Relaxed structures: YSi2

In YSi2, one Si atom in 20 was replaced by Al, Ge or As. All runs used one cell of 30 atoms, in which the atoms and the lattice relaxed.

YSi2 (I41/amd), relaxed in HISS:
{"group": "I4_1/amd", "origin": 2, "cell": {"a": 3.922, "c": 14.712}, "sites": [["Si", "8e", 0, 0.25, 0.7931], ["Y", "4b", 0, 0.25, 0.375]]}

Al substituting for Si in YSi2 (I41/amd), 1 in 20, relaxed in r2SCAN:
30
Lattice="3.9934 -8.0165 0 7.9814 4.0056 0 1.994 6.011 7.2342" pbc="T T T"
Y 2.033 -1.979 0.024
Y 5.95 -2.031 0.024
Y 10.017 -2.038 0.028
Y 5.948 2.033 0.028
Si 3.99 -4.011 1.21
Si 7.979 -4.015 1.187
Si 3.994 0.001 1.21
Si 7.982 -0.002 1.216
Si 7.986 4.011 1.187
Si 3.992 -2.005 2.426
Si 7.987 -2.023 2.41
Si 11.984 -2.011 2.418
Si 3.981 2.007 2.418
Si 7.978 2.019 2.41
Y 5.986 -3.987 3.583
Y 5.985 -0.008 3.612
Y 9.979 0.004 3.612
Y 5.986 4.006 3.611
Y 9.979 3.983 3.583
Si 7.989 -2.001 4.787
Si 4.029 2.006 4.802
Si 7.976 1.997 4.787
Si 11.973 2.001 4.819
Si 7.943 6.006 4.802
Si 6 -2.034 6.033
Si 9.965 2.03 6.033
Al 9.976 6.009 6.048
Si 5.999 1.993 6.063
Si 5.973 6.02 6.063
Y 7.982 -0.002 7.229

Al substituting for Si in YSi2 (I41/amd), 1 in 20, relaxed in PBEsol:
30
Lattice="3.929 -7.8775 0 7.8541 3.9368 0 1.9626 5.9072 7.302" pbc="T T T"
Y 5.855 -1.991 0.034
Y 9.859 -2 0.035
Y 2.001 -1.949 0.034
Y 5.85 1.997 0.035
Si 3.927 -3.943 1.208
Si 7.849 -3.942 1.185
Si 3.928 0.003 1.208
Si 7.855 -0.002 1.203
Si 7.861 3.939 1.185
Si 7.859 -1.982 2.445
Si 7.851 1.979 2.445
Si 3.928 -1.97 2.461
Si 11.793 -1.978 2.455
Si 3.917 1.975 2.455
Y 5.89 -3.923 3.618
Y 5.892 -0.004 3.637
Y 9.817 0.001 3.637
Y 5.89 3.937 3.641
Y 9.82 3.92 3.618
Si 7.855 -1.969 4.822
Si 3.973 1.969 4.838
Si 7.855 1.966 4.822
Si 11.782 1.967 4.847
Si 7.808 5.906 4.838
Si 5.899 -2.005 6.106
Si 5.91 1.961 6.132
Si 9.811 2.002 6.106
Si 5.871 5.914 6.132
Al 9.817 5.906 6.105
Y 7.855 -0.002 7.295

Al substituting for Si in YSi2 (I41/amd), 1 in 20, relaxed in HISS:
30
Lattice="3.9447 -7.942 0 7.8854 3.969 0 1.9703 5.9555 7.2802" pbc="T T T"
Y 2.012 -1.962 0.033
Y 5.875 -2.01 0.033
Y 9.901 -2.018 0.037
Y 5.871 2.015 0.037
Si 3.942 -3.977 1.22
Si 7.881 -3.979 1.194
Si 3.945 0.005 1.22
Si 7.886 -0.002 1.207
Si 7.892 3.976 1.194
Si 3.943 -1.986 2.436
Si 7.888 -2.002 2.419
Si 11.841 -1.995 2.439
Si 3.932 1.992 2.439
Si 7.884 1.999 2.419
Y 5.912 -3.954 3.602
Y 5.916 -0.005 3.625
Y 9.856 0.002 3.625
Y 5.914 3.969 3.629
Y 9.86 3.951 3.602
Si 7.884 -1.983 4.803
Si 3.993 1.985 4.837
Si 7.888 1.98 4.803
Si 11.829 1.983 4.837
Si 7.835 5.953 4.837
Si 5.923 -2.02 6.081
Si 5.94 1.975 6.112
Si 9.849 2.017 6.081
Si 5.888 5.964 6.112
Al 9.857 5.954 6.088
Y 7.886 -0.002 7.277

Al substituting for Si in YSi2 (I41/amd), 1 in 20, relaxed in HSE06:
30
Lattice="3.9478 -7.9399 0 7.8921 3.9682 0 1.9722 5.954 7.346" pbc="T T T"
Y 2.013 -1.963 0.038
Y 5.881 -2.008 0.038
Y 9.91 -2.017 0.038
Y 5.876 2.014 0.038
Si 3.947 -3.977 1.225
Si 7.887 -3.976 1.197
Si 3.947 0.006 1.225
Si 7.893 -0.001 1.207
Si 7.898 3.973 1.197
Si 7.896 -1.998 2.446
Si 7.89 1.995 2.446
Si 3.947 -1.986 2.466
Si 11.851 -1.995 2.468
Si 3.934 1.992 2.468
Y 5.918 -3.953 3.637
Y 9.868 3.951 3.637
Y 5.921 -0.003 3.654
Y 9.865 0 3.654
Y 5.919 3.969 3.66
Si 7.891 -1.983 4.845
Si 7.894 1.981 4.845
Si 3.997 1.985 4.878
Si 11.839 1.983 4.878
Si 7.84 5.952 4.878
Si 5.928 -2.02 6.14
Si 9.857 2.017 6.14
Al 9.865 5.953 6.143
Si 5.945 1.975 6.172
Si 5.893 5.962 6.172
Y 7.893 -0.001 7.342

Ge substituting for Si in YSi2 (I41/amd), 1 in 20, relaxed in r2SCAN:
30
Lattice="3.9708 -7.98 0 7.9411 3.9898 0 1.9852 5.9849 7.3105" pbc="T T T"
Y 1.992 -1.986 0.014
Y 5.949 -2.004 0.014
Y 9.934 -2.008 0.021
Y 5.948 2.008 0.021
Si 3.968 -3.982 1.205
Si 7.937 -3.983 1.204
Si 3.973 -0.009 1.205
Si 7.946 3.983 1.204
Si 7.941 0 1.287
Si 11.916 -1.992 2.423
Si 3.966 1.992 2.423
Si 3.971 -1.995 2.455
Si 7.944 -2.008 2.469
Si 7.938 2.007 2.469
Y 5.955 -3.982 3.634
Y 5.956 3.99 3.639
Y 9.927 3.982 3.634
Y 5.959 -0.008 3.66
Y 9.923 0.007 3.66
Si 4.018 1.992 4.796
Si 7.893 5.987 4.796
Si 7.942 -2.004 4.864
Si 7.94 2.003 4.864
Si 11.912 1.995 4.859
Si 5.951 -1.998 6.114
Si 5.951 1.996 6.118
Si 9.931 1.997 6.114
Si 5.96 5.984 6.118
Ge 9.926 5.985 6.107
Y 7.941 0 7.301

Ge substituting for Si in YSi2 (I41/amd), 1 in 20, relaxed in PBEsol:
30
Lattice="3.8986 -7.8555 0 7.798 3.9281 0 1.9497 5.8918 7.3739" pbc="T T T"
Y 1.956 -1.956 0.02
Y 5.842 -1.971 0.02
Y 9.755 -1.975 0.026
Y 5.841 1.975 0.026
Si 3.897 -3.921 1.205
Si 7.792 -3.919 1.202
Si 3.901 -0.007 1.205
Si 7.803 3.92 1.202
Si 7.798 0 1.278
Si 3.899 -1.964 2.485
Si 7.8 -1.975 2.502
Si 11.7 -1.963 2.454
Si 3.895 1.963 2.454
Si 7.795 1.976 2.502
Y 5.847 -3.923 3.662
Y 5.852 -0.006 3.688
Y 9.744 0.007 3.688
Y 5.849 3.928 3.666
Y 9.749 3.923 3.662
Si 3.939 1.962 4.826
Si 7.758 5.894 4.826
Si 7.799 -1.973 4.893
Si 7.796 1.973 4.893
Si 11.697 1.964 4.881
Si 5.844 -1.967 6.183
Si 5.842 1.965 6.188
Si 9.752 1.967 6.183
Si 5.855 5.891 6.188
Ge 9.747 5.892 6.178
Y 7.798 0 7.369

Ge substituting for Si in YSi2 (I41/amd), 1 in 20, relaxed in HISS:
30
Lattice="3.9058 -7.9115 0 7.8117 3.9558 0 1.953 5.9337 7.3797" pbc="T T T"
Y 1.956 -1.972 0.019
Y 5.855 -1.983 0.019
Y 9.77 -1.987 0.03
Y 5.853 1.987 0.03
Si 3.905 -3.949 1.218
Si 7.807 -3.946 1.221
Si 3.907 -0.007 1.218
Si 7.817 3.946 1.221
Si 7.812 0 1.301
Si 11.722 -1.975 2.441
Si 3.901 1.975 2.441
Si 3.906 -1.978 2.468
Si 7.814 -1.987 2.493
Si 7.809 1.987 2.493
Y 5.857 -3.95 3.663
Y 5.862 -0.006 3.691
Y 9.761 0.006 3.691
Y 5.859 3.956 3.664
Y 9.766 3.95 3.663
Si 3.949 1.976 4.825
Si 7.768 5.935 4.825
Si 7.811 -1.988 4.903
Si 7.813 1.988 4.903
Si 11.718 1.978 4.889
Si 5.851 -1.979 6.189
Si 5.852 1.981 6.188
Si 9.772 1.979 6.189
Si 5.865 5.931 6.188
Ge 9.765 5.934 6.168
Y 7.812 0 7.375

Ge substituting for Si in YSi2 (I41/amd), 1 in 20, relaxed in HSE06:
30
Lattice="3.9131 -7.8898 0 7.8261 3.9448 0 1.9565 5.9173 7.4615" pbc="T T T"
Y 1.961 -1.966 0.019
Y 5.865 -1.979 0.019
Y 9.789 -1.982 0.029
Y 5.863 1.982 0.029
Si 3.912 -3.938 1.22
Si 7.821 -3.935 1.22
Si 3.914 -0.007 1.22
Si 7.831 3.935 1.22
Si 7.826 0 1.306
Si 3.913 -1.972 2.509
Si 7.829 -1.984 2.532
Si 11.743 -1.971 2.477
Si 3.909 1.971 2.477
Si 7.823 1.984 2.532
Y 5.868 -3.94 3.704
Y 5.873 -0.007 3.733
Y 9.779 0.007 3.733
Y 5.87 3.945 3.707
Y 9.784 3.94 3.704
Si 3.956 1.97 4.876
Si 11.739 1.972 4.942
Si 7.783 5.919 4.876
Si 7.826 -1.982 4.956
Si 7.826 1.981 4.956
Ge 9.783 5.917 6.244
Si 5.863 -1.974 6.257
Si 5.862 1.975 6.259
Si 9.789 1.974 6.257
Si 5.877 5.915 6.259
Y 7.826 0 7.455

As substituting for Si in YSi2 (I41/amd), 1 in 20, relaxed in r2SCAN:
30
Lattice="4.0297 -7.931 0 8.0507 3.9611 0 2.0105 5.946 7.2942" pbc="T T T"
Y 2.008 -2.012 0.002
Y 6.046 -1.956 0.002
Y 10.076 -1.968 0.031
Y 6.029 1.961 0.031
Si 8.054 -3.955 1.199
Si 4.031 -3.948 1.187
Si 4.023 -0.02 1.187
Si 8.051 3.948 1.199
Si 8.052 -0.004 1.32
Si 12.073 -1.98 2.428
Si 4.032 1.973 2.428
Si 4.027 -1.984 2.463
Si 8.054 -2.004 2.502
Si 8.051 1.997 2.502
Y 6.031 -3.982 3.6
Y 6.038 3.962 3.636
Y 10.074 3.975 3.6
Y 6.055 -0.013 3.67
Y 10.05 0.006 3.67
Si 4.167 1.972 4.792
Si 7.908 5.952 4.792
Si 8.005 -2.011 4.884
Si 8.1 2.004 4.884
Si 12.078 1.977 4.857
As 10.063 5.943 5.922
Si 6.006 -1.998 6.105
Si 6.09 1.986 6.091
Si 10.099 1.991 6.105
Si 5.985 5.938 6.091
Y 8.052 -0.004 7.29

As substituting for Si in YSi2 (I41/amd), 1 in 20, relaxed in PBEsol:
30
Lattice="3.8938 -7.7872 0 7.7882 3.8939 0 1.9472 5.8406 7.4759" pbc="T T T"
Y 1.945 -1.95 0.024
Y 5.843 -1.944 0.024
Y 9.734 -1.945 0.03
Y 5.843 1.946 0.03
Si 3.892 -3.876 1.197
Si 7.783 -3.881 1.2
Si 3.896 -0.017 1.197
Si 7.793 3.882 1.2
Si 7.788 0 1.358
Si 3.894 -1.947 2.534
Si 11.677 -1.94 2.471
Si 3.899 1.941 2.471
Si 7.793 -1.974 2.574
Si 7.783 1.974 2.574
Y 5.839 -3.906 3.704
Y 5.841 3.894 3.72
Y 9.737 3.906 3.704
Y 5.844 -0.014 3.755
Y 9.732 0.015 3.755
Si 3.949 1.941 4.846
Si 7.733 5.847 4.846
Si 11.682 1.947 4.947
Si 7.782 -1.964 4.98
Si 7.794 1.964 4.98
Si 5.824 -1.953 6.269
Si 5.828 1.951 6.259
Si 9.752 1.954 6.269
Si 5.854 5.836 6.259
As 9.735 5.841 6.284
Y 7.788 0 7.465

As substituting for Si in YSi2 (I41/amd), 1 in 20, relaxed in r2SCAN+SOC:
30
Lattice="4.0253 -7.9174 0 8.0427 3.9548 0 2.0087 5.9361 7.3119" pbc="T T T"
Y 2.006 -2.007 0.003
Y 6.039 -1.954 0.003
Y 10.065 -1.965 0.031
Y 6.024 1.958 0.031
Si 4.027 -3.941 1.188
Si 8.046 -3.948 1.198
Si 4.019 -0.021 1.188
Si 8.043 3.942 1.198
Si 8.044 -0.003 1.323
Si 12.062 -1.977 2.435
Si 4.027 1.97 2.435
Si 4.023 -1.981 2.472
Si 8.045 -2.001 2.511
Si 8.043 1.995 2.511
Y 6.026 -3.976 3.61
Y 6.032 3.956 3.645
Y 10.063 3.97 3.61
Y 6.048 -0.013 3.678
Y 10.041 0.006 3.678
Si 4.161 1.969 4.801
Si 7.902 5.942 4.801
Si 7.999 -2.006 4.896
Si 8.09 2 4.896
Si 12.066 1.974 4.868
As 10.053 5.933 5.943
Si 6 -1.994 6.119
Si 6.081 1.983 6.106
Si 10.089 1.988 6.119
Si 5.982 5.928 6.106
Y 8.044 -0.003 7.308

As substituting for Si in YSi2 (I41/amd), 1 in 20, relaxed in HISS:
30
Lattice="3.9931 -7.7635 0 7.9786 3.878 0 1.9928 5.8208 7.4029" pbc="T T T"
Y 9.977 -1.922 0.027
Y 5.983 1.916 0.027
Si 3.994 -3.862 1.179
Si 7.986 -3.865 1.19
Si 3.987 -0.022 1.179
Si 7.975 3.859 1.19
Si 7.98 -0.003 1.344
Si 3.991 -1.942 2.519
Si 11.964 -1.938 2.479
Si 3.997 1.932 2.479
Si 7.981 -1.967 2.576
Si 7.98 1.961 2.576
Y 5.978 -3.899 3.657
Y 5.998 -0.011 3.733
Y 9.963 0.005 3.733
Y 5.984 3.879 3.698
Y 9.983 3.893 3.657
Si 4.125 1.931 4.857
Si 11.969 1.936 4.939
Si 7.842 5.827 4.857
Si 7.935 -1.966 4.973
Si 8.025 1.96 4.973
As 9.973 5.818 5.983
Si 5.95 -1.951 6.193
Si 6.025 1.946 6.175
Si 10.01 1.945 6.193
Si 5.942 5.812 6.175
Y 7.98 -0.003 7.402
Y 3.976 3.851 7.392
Y 7.991 3.907 7.392

As substituting for Si in YSi2 (I41/amd), 1 in 20, relaxed in HSE06:
30
Lattice="3.9006 -7.8192 0 7.8027 3.9104 0 1.951 5.8648 7.5827" pbc="T T T"
Y 1.946 -1.962 0.022
Y 9.748 -1.95 0.039
Y 5.856 -1.947 0.022
Y 5.857 1.951 0.039
Si 3.899 -3.892 1.217
Si 7.797 -3.895 1.225
Si 3.904 -0.017 1.217
Si 7.808 3.896 1.225
Si 7.802 0.001 1.394
Si 11.699 -1.947 2.5
Si 3.906 1.948 2.5
Si 3.901 -1.955 2.563
Si 7.808 -1.98 2.614
Si 7.797 1.981 2.614
Y 5.848 -3.92 3.752
Y 5.855 -0.016 3.814
Y 9.75 0.017 3.814
Y 5.852 3.91 3.772
Y 9.757 3.921 3.752
Si 3.962 1.949 4.896
Si 7.742 5.872 4.896
Si 11.704 1.956 5.024
Si 7.796 -1.972 5.055
Si 7.808 1.973 5.055
Si 5.837 1.961 6.349
Si 5.867 5.859 6.349
As 9.753 5.865 6.336
Si 5.835 -1.959 6.367
Si 9.77 1.96 6.367
Y 7.802 0.001 7.575
